Relaxed structures: CaZn2WO6

In CaZn2WO6, a fraction x of the Zn atoms was replaced by Mg. Every composition used one cell of 10 atoms with 2 of these sites, and the atoms and the lattice relaxed.

CaZn2WO6 (R3), relaxed in WC (GPAW):
{"group": "R3", "cell": {"a": 5.369, "c": 14.212}, "sites": [["Ca", "3a", 0, 0, 0.9974], ["O", "9b", 0.0185, 0.7316, 0.4031], ["O", "9b", 0.0371, 0.3627, 0.23], ["W", "3a", 0, 0, 0.4994], ["Zn", "3a", 0, 0, 0.2903], ["Zn", "3a", 0, 0, 0.7441]]}

CaZn2WO6 (R3), relaxed in vdW-DF2 (VASP):
{"group": "R3", "cell": {"a": 5.511, "c": 14.687}, "sites": [["Ca", "3a", 0, 0, 0.0032], ["O", "9b", 0.0045, 0.3, 0.4366], ["O", "9b", 0.0613, 0.681, 0.2622], ["W", "3a", 0, 0, 0.5019], ["Zn", "3a", 0, 0, 0.2535], ["Zn", "3a", 0, 0, 0.7144]]}

CaZn2WO6 (R3), relaxed in HSE06 (VASP):
{"group": "R3", "cell": {"a": 5.395, "c": 14.297}, "sites": [["Ca", "3a", 0, 0, 0.0019], ["O", "9b", 0.0064, 0.3006, 0.4376], ["O", "9b", 0.0663, 0.6852, 0.2632], ["W", "3a", 0, 0, 0.5015], ["Zn", "3a", 0, 0, 0.2532], ["Zn", "3a", 0, 0, 0.7102]]}

CaMgZnWO6 (R3), relaxed in PBEsol (our DFT code):
{"group": "R3", "cell": {"a": 5.269, "c": 14.309}, "sites": [["Ca", "3a", 0, 0, 0.0056], ["Mg", "3a", 0, 0, 0.7923], ["O", "9b", 0.0103, 0.3591, 0.2207], ["O", "9b", 0.0351, 0.7383, 0.3997], ["W", "3a", 0, 0, 0.4885], ["Zn", "3a", 0, 0, 0.2833]]}

CaMgZnWO6 (R3), relaxed in WC (GPAW):
{"group": "R3", "cell": {"a": 5.274, "c": 14.313}, "sites": [["Ca", "3a", 0, 0, 0.0055], ["Mg", "3a", 0, 0, 0.7922], ["O", "9b", 0.0104, 0.3589, 0.2207], ["O", "9b", 0.0357, 0.7388, 0.3996], ["W", "3a", 0, 0, 0.4887], ["Zn", "3a", 0, 0, 0.2834]]}

CaMgZnWO6 (R3), relaxed in r2SCAN+D3(BJ) (our DFT code):
{"group": "R3", "cell": {"a": 5.257, "c": 14.281}, "sites": [["Ca", "3a", 0, 0, 0.9939], ["Mg", "3a", 0, 0, 0.2071], ["O", "9b", 0.0253, 0.3429, 0.1129], ["O", "9b", 0.0736, 0.705, 0.2671], ["W", "3a", 0, 0, 0.5114], ["Zn", "3a", 0, 0, 0.7169]]}

CaMgZnWO6 (R3), relaxed in HSE06 (VASP):
{"group": "R3", "cell": {"a": 5.283, "c": 14.409}, "sites": [["Ca", "3a", 0, 0, 0.9945], ["Mg", "3a", 0, 0, 0.2079], ["O", "9b", 0.0282, 0.3453, 0.1133], ["O", "9b", 0.0732, 0.703, 0.2661], ["W", "3a", 0, 0, 0.5117], ["Zn", "3a", 0, 0, 0.7168]]}

CaMg2WO6 (R3), relaxed in PBEsol (our DFT code):
{"group": "R3", "cell": {"a": 5.281, "c": 14.244}, "sites": [["Ca", "3a", 0, 0, 0.9927], ["Mg", "3a", 0, 0, 0.2097], ["Mg", "3a", 0, 0, 0.712], ["O", "9b", 0.0269, 0.3439, 0.113], ["O", "9b", 0.0747, 0.7027, 0.2687], ["W", "3a", 0, 0, 0.5097]]}

CaMg2WO6 (R3), relaxed in WC (GPAW):
{"group": "R3", "cell": {"a": 5.286, "c": 14.255}, "sites": [["Ca", "3a", 0, 0, 0.0071], ["Mg", "3a", 0, 0, 0.288], ["Mg", "3a", 0, 0, 0.7902], ["O", "9b", 0.0107, 0.3604, 0.2203], ["O", "9b", 0.0364, 0.7417, 0.398], ["W", "3a", 0, 0, 0.4904]]}

CaMg2WO6 (R3), relaxed in vdW-DF2 (VASP):
{"group": "R3", "cell": {"a": 5.386, "c": 14.588}, "sites": [["Ca", "3a", 0, 0, 0.0058], ["Mg", "3a", 0, 0, 0.2884], ["Mg", "3a", 0, 0, 0.788], ["O", "9b", 0.0114, 0.3567, 0.2207], ["O", "9b", 0.0365, 0.7404, 0.3986], ["W", "3a", 0, 0, 0.4909]]}

CaMg2WO6 (R3), relaxed in r2SCAN+D3(BJ) (our DFT code):
{"group": "R3", "cell": {"a": 5.263, "c": 14.201}, "sites": [["Ca", "3a", 0, 0, 0.0078], ["Mg", "3a", 0, 0, 0.2881], ["Mg", "3a", 0, 0, 0.791], ["O", "9b", 0.0101, 0.3581, 0.22], ["O", "9b", 0.0372, 0.6269, 0.0645], ["W", "3a", 0, 0, 0.4903]]}

CaMg2WO6 (R3), relaxed in HSE06 (VASP):
{"group": "R3", "cell": {"a": 5.285, "c": 14.294}, "sites": [["Ca", "3a", 0, 0, 0.0074], ["Mg", "3a", 0, 0, 0.2887], ["Mg", "3a", 0, 0, 0.7899], ["O", "9b", 0.0126, 0.3597, 0.2197], ["O", "9b", 0.0385, 0.744, 0.3985], ["W", "3a", 0, 0, 0.4903]]}
